Relaxed structures: NbSiC2

In NbSiC2, every Nb atom was replaced by V, Hf or Ta. Each began in the structure of NbSiC2, and the atoms and the lattice relaxed within its symmetry.

VSiC2 (P3m1), relaxed in PBEsol (GPAW):
{"group": "P3m1", "cell": {"a": 3.101, "c": 15.637}, "sites": [["C", "1a", 0, 0, 0.3792], ["C", "1a", 0, 0, 0.8753], ["C", "1b", "1/3", "2/3", 0.0351], ["C", "1b", "1/3", "2/3", 0.7144], ["C", "1c", "2/3", "1/3", 0.206], ["C", "1c", "2/3", "1/3", 0.5384], ["Si", "1a", 0, 0, 0.5017], ["Si", "1a", 0, 0, 0.9986], ["Si", "1b", "1/3", "2/3", 0.8368], ["V", "1b", "1/3", "2/3", 0.1637], ["V", "1c", "2/3", "1/3", 0.3302], ["V", "1c", "2/3", "1/3", 0.6669]]}

HfSiC2 (P3m1), relaxed in PBEsol (GPAW):
{"group": "P3m1", "cell": {"a": 3.309, "c": 16.498}, "sites": [["C", "1a", 0, 0, 0.3907], ["C", "1a", 0, 0, 0.872], ["C", "1b", "1/3", "2/3", 0.0219], ["C", "1b", "1/3", "2/3", 0.7229], ["C", "1c", "2/3", "1/3", 0.2077], ["C", "1c", "2/3", "1/3", 0.5357], ["Hf", "1b", "1/3", "2/3", 0.1569], ["Hf", "1c", "2/3", "1/3", 0.3394], ["Hf", "1c", "2/3", "1/3", 0.6702], ["Si", "1a", 0, 0, 0.5027], ["Si", "1a", 0, 0, 0.9887], ["Si", "1b", "1/3", "2/3", 0.8374]]}

TaSiC2 (P3m1), relaxed in PBEsol (GPAW):
{"group": "P3m1", "cell": {"a": 3.207, "c": 16.406}, "sites": [["C", "1a", 0, 0, 0.3873], ["C", "1a", 0, 0, 0.8741], ["C", "1b", "1/3", "2/3", 0.0249], ["C", "1b", "1/3", "2/3", 0.7226], ["C", "1c", "2/3", "1/3", 0.2063], ["C", "1c", "2/3", "1/3", 0.5371], ["Si", "1a", 0, 0, 0.5048], ["Si", "1a", 0, 0, 0.992], ["Si", "1b", "1/3", "2/3", 0.8393], ["Ta", "1b", "1/3", "2/3", 0.1564], ["Ta", "1c", "2/3", "1/3", 0.3325], ["Ta", "1c", "2/3", "1/3", 0.6689]]}

VSiC2 (P3m1), held on the lattice of NbSiC2, spin-polarized, relaxed in PBEsol (GPAW):
{"group": "P3m1", "cell": {"a": 3.201, "c": 16.397}, "sites": [["C", "1a", 0, 0, 0.3787], ["C", "1a", 0, 0, 0.875], ["C", "1b", "1/3", "2/3", 0.0352], ["C", "1b", "1/3", "2/3", 0.7147], ["C", "1c", "2/3", "1/3", 0.207], ["C", "1c", "2/3", "1/3", 0.538], ["Si", "1a", 0, 0, 0.5006], ["Si", "1a", 0, 0, 0.9984], ["Si", "1b", "1/3", "2/3", 0.8369], ["V", "1b", "1/3", "2/3", 0.1642], ["V", "1c", "2/3", "1/3", 0.3305], ["V", "1c", "2/3", "1/3", 0.6669]]}
